Relaxed structures: Tl2BiSbSe4

Biaxial strain was applied to Tl2BiSbSe4 in the (010) plane. Positive strain is tensile. Indices refer to the conventional cell of the ordered crystal (C2/m). On the hexagonal axes of the simpler crystal in which Sb and Bi aren't told apart, (010) is of the type {11-20}. The atoms and the rest of the lattice relaxed, so that the only stress is the imposed one.

Tl2BiSbSe4 (C2/m), -2% biaxial strain in the (010) plane, relaxed in PBEsol (VASP):
{"group": "C2/m", "cell": {"a": 14.645, "b": 4.258, "c": 7.125, "beta": 99.31}, "sites": [["Bi", "2c", 0, 0, 0.5], ["Sb", "2b", 0, 0.5, 0], ["Se", "4i", 0.1105, 0, 0.8794], ["Se", "4i", 0.1126, 0.5, 0.3663], ["Tl", "4i", 0.2464, 0.5, 0.7497]]}

Tl2BiSbSe4 (C2/m), -1% biaxial strain in the (010) plane, relaxed in PBEsol (VASP):
{"group": "C2/m", "cell": {"a": 14.795, "b": 4.227, "c": 7.197, "beta": 99.31}, "sites": [["Bi", "2c", 0, 0, 0.5], ["Sb", "2b", 0, 0.5, 0], ["Se", "4i", 0.1098, 0, 0.8777], ["Se", "4i", 0.1117, 0.5, 0.3649], ["Tl", "4i", 0.2466, 0.5, 0.7495]]}

Tl2BiSbSe4 (C2/m), +1% biaxial strain in the (010) plane, relaxed in PBEsol (VASP):
{"group": "C2/m", "cell": {"a": 15.094, "b": 4.169, "c": 7.343, "beta": 99.31}, "sites": [["Bi", "2c", 0, 0, 0.5], ["Sb", "2b", 0, 0.5, 0], ["Se", "4i", 0.1084, 0, 0.8747], ["Se", "4i", 0.1101, 0.5, 0.3621], ["Tl", "4i", 0.2469, 0.5, 0.7491]]}

Tl2BiSbSe4 (C2/m), +2% biaxial strain in the (010) plane, relaxed in PBEsol (VASP):
{"group": "C2/m", "cell": {"a": 15.243, "b": 4.141, "c": 7.416, "beta": 99.31}, "sites": [["Bi", "2c", 0, 0, 0.5], ["Sb", "2b", 0, 0.5, 0], ["Se", "4i", 0.1077, 0, 0.8731], ["Se", "4i", 0.1092, 0.5, 0.3606], ["Tl", "4i", 0.247, 0.5, 0.7491]]}

Tl2BiSbSe4 (C2/m), +2% biaxial strain in the (010) plane, other dimensions held, relaxed in PBEsol (VASP):
{"group": "C2/m", "cell": {"a": 15.243, "b": 4.197, "c": 7.416, "beta": 99.31}, "sites": [["Bi", "2c", 0, 0, 0.5], ["Sb", "2b", 0, 0.5, 0], ["Se", "4i", 0.1071, 0, 0.8738], ["Se", "4i", 0.1087, 0.5, 0.3616], ["Tl", "4i", 0.2471, 0.5, 0.7494]]}
